Relaxed structures: Ge3Si3N8

In Ge3Si3N8, one Ge atom in 6 was replaced by Ga or Sb. All runs used one cell of 28 atoms, in which the atoms and the lattice relaxed.

Ga substituting for Ge in Ge3Si3N8 (R3), 1 in 6, spin-polarized, relaxed in r2SCAN (VASP):
28
Lattice="4.6879 2.7057 -3.8381 -4.7121 2.7288 -3.8514 -0.0079 5.4158 3.8316" pbc="T T T"
Si 0.568 3.75 -5.299
N -0.02 5.439 -5.162
Ga -2.925 3.101 -4.342
Ge 3.479 4.056 -4.323
Ge -0.622 9.139 -4.323
N 0.307 2.858 -3.798
N -2.411 6.43 -3.803
N 2.036 6.993 -3.771
N -2.382 3.789 -2.667
N 2.638 4.215 -2.703
N -0.287 8.317 -2.716
Ge -0.595 3.704 -2.395
Ge 1.756 5.786 -2.409
Ge -1.222 6.759 -2.404
N -0.005 5.415 -2.301
N 2.072 1.61 -1.919
N -4.384 5.578 -1.866
N 2.272 9.137 -1.879
Si 2.927 3.031 -1.467
Si -3.531 4.089 -1.444
N -0.255 2.899 -0.778
N 2.28 6.445 -0.795
N -2.058 6.857 -0.803
Si 0.596 3.731 0.48
Si -1.766 5.746 0.46
Si 1.151 6.789 0.471
N -0.007 5.416 0.62
N -0.052 5.409 3.494

Ga substituting for Ge in Ge3Si3N8 (R3), 1 in 6, spin-polarized, relaxed in PBE (VASP):
28
Lattice="4.7227 2.7284 -3.8688 -4.7499 2.7498 -3.8869 -0.005 5.4573 3.8632" pbc="T T T"
Si 0.57 3.781 -5.343
N -0.022 5.482 -5.206
Ga -2.951 3.125 -4.378
Ge 3.502 4.085 -4.361
Ge -0.625 9.214 -4.362
N 0.313 2.881 -3.831
N -2.432 6.478 -3.839
N 2.05 7.052 -3.805
N -2.401 3.817 -2.69
N 2.659 4.249 -2.724
N -0.292 8.384 -2.738
Ge -0.599 3.733 -2.415
Ge 1.77 5.834 -2.429
Ge -1.234 6.81 -2.425
N -0.005 5.458 -2.323
N 2.085 1.624 -1.934
N -4.415 5.62 -1.886
N 2.288 9.205 -1.898
Si 2.95 3.057 -1.48
Si -3.558 4.12 -1.46
N -0.258 2.921 -0.783
N 2.299 6.495 -0.799
N -2.072 6.913 -0.81
Si 0.601 3.76 0.484
Si -1.777 5.792 0.46
Si 1.161 6.842 0.473
N -0.005 5.458 0.62
N -0.048 5.451 3.521

Sb substituting for Ge in Ge3Si3N8 (R3), 1 in 6, spin-polarized, relaxed in r2SCAN (VASP):
28
Lattice="4.6328 2.7318 -3.8857 -4.7322 2.7886 -3.9673 0.0005 5.4601 3.8839" pbc="T T T"
Si 0.476 3.821 -5.406
N -0.101 5.525 -5.282
Si 1.054 6.899 -5.313
Sb -2.8 3.219 -4.462
Ge 3.408 4.097 -4.413
Ge -0.689 9.248 -4.421
N 0.214 2.913 -3.904
N -2.449 6.485 -3.926
N 1.934 7.078 -3.804
N 2.614 4.292 -2.774
N -0.398 8.429 -2.779
N -2.37 3.819 -2.558
Ge 1.741 5.85 -2.463
Ge -1.241 6.78 -2.521
Ge -0.555 3.748 -2.392
N -0.013 5.467 -2.361
N 1.975 1.795 -2.124
N -4.407 5.659 -1.929
N 2.209 9.216 -1.935
Si 2.898 3.124 -1.535
N -2.083 6.79 -0.886
N -0.261 2.924 -0.768
N 2.25 6.509 -0.845
Si 1.078 6.878 0.362
Si 0.579 3.754 0.508
Si -1.774 5.765 0.459
N -0.016 5.458 0.6
N -0.025 5.459 3.534

Sb substituting for Ge in Ge3Si3N8 (R3), 1 in 6, spin-polarized, relaxed in PBE (VASP):
28
Lattice="4.6848 2.76 -3.9196 -4.7715 2.8086 -3.9916 0.0014 5.5045 3.9105" pbc="T T T"
Si 0.492 3.856 -5.45
Si 1.083 6.962 -5.359
N -0.084 5.576 -5.323
Sb -2.849 3.233 -4.495
Ge -0.692 9.319 -4.455
Ge 3.441 4.139 -4.448
N -2.462 6.535 -3.955
N 0.223 2.941 -3.936
N 1.969 7.14 -3.837
N 2.647 4.337 -2.795
N -0.39 8.497 -2.798
N -2.383 3.861 -2.585
Ge 1.76 5.904 -2.485
Ge -1.243 6.835 -2.537
Ge -0.554 3.781 -2.411
N -0.004 5.512 -2.382
N 2.017 1.816 -2.142
N 2.237 9.296 -1.958
N -4.439 5.704 -1.941
Si 2.938 3.158 -1.551
N 2.271 6.561 -0.853
N -2.087 6.838 -0.891
N -0.256 2.944 -0.774
Si 1.098 6.94 0.366
Si 0.593 3.785 0.509
Si -1.779 5.809 0.464
N -0.005 5.505 0.609
N -0.052 5.496 3.571
